Relaxed structures: PdNi3Si4

The amount of Zn in PdNi3Si4 was varied, by putting it in place of one Ni atom (site 3 of 3) in cells of 32 and 16 atoms. In each cell the atoms and the lattice relaxed.

Zn substituting for Ni (site 3 of 3) in PdNi3Si4 (Pm), 8.33% Zn, relaxed in PBEsol:
32
Lattice="-5.2282 0 5.6628 5.2649 0 5.6966 5.2465 6.8252 0.0169" pbc="T T T"
Ni 2.612 5.119 1.741
Ni 2.575 1.7 1.793
Si 0.996 3.413 2.283
Si 1.023 0.077 2.374
Si -0.973 1.717 3.239
Si 4.274 1.696 3.256
Si 4.163 5.119 3.377
Ni 2.688 0.007 3.91
Ni -2.577 0.051 3.862
Ni 2.669 3.362 3.879
Pd 0.052 0.006 4.649
Pd 0.052 3.458 4.62
Pd 5.299 3.407 4.666
Si -3.488 1.682 5.246
Si 1.905 5.119 5.153
Si 1.759 1.731 5.263
Si 7.041 5.119 5.267
Si -1.694 0.003 6.244
Si 3.471 0.078 6.179
Si -1.775 3.334 6.162
Si 3.552 3.41 6.261
Zn -0.033 5.119 6.736
Ni -0.013 1.729 6.786
Ni 5.234 1.684 6.803
Ni 5.25 5.119 6.799
Ni 2.54 5.119 7.433
Ni 2.593 1.713 7.473
Si 1.014 0 7.963
Si 1.041 3.335 8.054
Si 4.255 5.119 8.895
Ni 2.707 3.406 9.59
Pd 5.317 6.779 10.317

Zn substituting for Ni (site 3 of 3) in PdNi3Si4 (Pm), 16.7% Zn, relaxed in PBEsol:
16
Lattice="-5.2506 -3.45 -0.0233 5.2506 -3.45 0.0233 0.0252 -3.45 5.7117" pbc="T T T"
Si -1.798 -3.542 0.5
Si 3.453 -3.358 0.524
Ni -0.027 -5.175 1.102
Zn -0.05 -1.725 1.09
Ni -2.781 -5.175 1.756
Ni 2.692 -5.175 1.755
Si 1.069 -6.777 2.361
Si 1.069 -3.573 2.361
Si -1.002 -5.175 3.205
Si 4.167 -5.175 3.443
Ni 2.697 -6.972 3.939
Ni -2.553 -6.828 3.916
Pd 0.059 -6.871 4.656
Pd 0.059 -3.479 4.656
Si 1.859 -5.175 5.152
Si 1.791 -8.625 5.324
